Relaxed structures: WMoGe2

Films of WMoGe2 with (10-10) faces were cut to different thicknesses. Each has the bulk's composition, and bare surfaces. The in-plane lattice was held at the bulk's, and all atoms relaxed.

WMoGe2 (P-3m1), relaxed in PBEsol (GPAW):
{"group": "P-3m1", "cell": {"a": 3.142, "c": 7.265}, "sites": [["Ge", "2d", "1/3", "2/3", 0.7477], ["Mo", "1b", 0, 0, 0.5], ["W", "1a", 0, 0, 0]]}

The (10-10) surface of WMoGe2 (P-3m1), 5.4 Å film, relaxed in PBEsol (GPAW):
8
Lattice="3.1425 0 0 0 7.2652 0 0 0 17.5381" pbc="T T F"
Ge 0 5.449 6.38
Ge 0 1.846 7.567
Mo 1.571 3.938 7.756
W 1.571 6.991 7.785
W 0 0.275 9.753
Mo 0 3.327 9.783
Ge 1.571 5.42 9.971
Ge 1.571 1.816 11.158

The (10-10) surface of WMoGe2 (P-3m1), 8.2 Å film, relaxed in PBEsol (GPAW):
12
Lattice="3.1425 0 0 0 7.2652 0 0 0 20.261" pbc="T T F"
Ge 0 5.5 6.519
Mo 1.571 3.766 7.501
W 1.571 7.201 7.621
Ge 0 1.877 8.141
Ge 1.571 5.41 9.328
W 0 0 10.13
Mo 0 3.633 10.13
Ge 1.571 1.855 10.933
Ge 0 5.388 12.12
W 1.571 0.064 12.64
Mo 1.571 3.499 12.76
Ge 0 1.766 13.742

The (10-10) surface of WMoGe2 (P-3m1), 10.9 Å film, relaxed in PBEsol (GPAW):
16
Lattice="3.1425 0 0 0 7.2652 0 0 0 22.9839" pbc="T T F"
Ge 0 5.493 6.517
Mo 1.571 3.769 7.513
W 1.571 7.185 7.621
Ge 0 1.868 8.111
Ge 1.571 5.41 9.351
W 0 0.074 10.127
Mo 0 3.565 10.14
Ge 1.571 1.835 11.09
Ge 0 5.43 11.894
Mo 1.571 3.7 12.844
W 1.571 7.192 12.857
Ge 0 1.855 13.632
Ge 1.571 5.397 14.872
W 0 0.08 15.363
Mo 0 3.496 15.471
Ge 1.571 1.772 16.467
